Computed properties of CdPbO3 (R-3)

CdPbO3 was built from CdSnO3 (R-3) by replacing Sn by Pb.

We optimised the atoms and lattice with plane-wave r2SCAN in our DFT code, keeping the symmetry. For comparison we relaxed it with the hybrid HSE06 (our DFT code), PBEsol (our DFT code) and the machine-learned potential SevenNet-0.

Computing times, on virtual CPUs of a shared AMD EPYC server
Method | k-points | One run
r2SCAN (our DFT code) | 6×6×6 | 55 s on 1 CPU
PBEsol (our DFT code) | 6×6×6 | 30 s on 1 CPU
r2SCAN+rVV10 (our DFT code) | 6×6×6 | 26 s on 1 CPU
PBE0 (VASP) | 3×3×3 | not given
HSE06 (our DFT code) | 3×3×3 | 32 s on 1 CPU
SevenNet-0 | n/a | under 1 s on 1 CPU
One run is the wall time to compute the 10-atom cell from scratch, at fixed geometry with those k-points, plus any analysis of its bands, orbitals and charges, which differs between methods. Semilocal runs correct the energies, forces and stresses of HSE06 (our DFT code) for a coarse k-mesh, and a single run's time leaves them out.

Spin-orbit coupling is left out of the properties listed below, though the crystal holds Pb. The HSE06 k-mesh is coarse, which can put its gap about 0.05 eV off.

data_CdPbO3
_symmetry_space_group_name_H-M 'R-3'
_symmetry_Int_Tables_number 148
_cell_length_a 5.679
_cell_length_b 5.679
_cell_length_c 15.036
_cell_angle_alpha 90
_cell_angle_beta 90
_cell_angle_gamma 120
loop_
_atom_site_label
_atom_site_fract_x
_atom_site_fract_y
_atom_site_fract_z
O1 0.0171 0.3034 0.253
Cd1 0 0 0.136
Pb1 0 0 0.3527

Cd has 6 O at 2.24 to 2.43 Å; Pb has 6 O at 2.15 to 2.25 Å.

Property | r2SCAN | HSE06 | PBEsol | SevenNet-0
Band gap (eV) | 0.29 | 1.26 | 0.00 | n/a
Formation energy (eV/atom) | −1.126 | −0.915 | −1.001 | −0.993
Volume per atom (Å³) | 14.00 | 13.92 | 13.95 | 14.73
Bulk modulus (GPa) | n/a | n/a | 125 | 107
Harmonic-mean electron mass (m_e) | n/a | 0.159 | n/a | n/a
Harmonic-mean hole mass (m_e) | n/a | 1.29 | n/a | n/a
Shear modulus (GPa) | n/a | n/a | 38 | 34
Debye temperature from elasticity (K) | n/a | n/a | 290 | 276

The r2SCAN gap is so narrow that the bands may be crossed or inverted. AK13 in the program VASP disagrees on the harmonic-mean hole mass, giving 2.02 m_e. PBE0 typically makes a semiconductor's gap 0.5 eV too wide. The hybrid PBE0 in the program VASP disagrees on the band gap, giving 1.79 eV.

At 0 K, r2SCAN finds no imaginary vibration at the zone centre.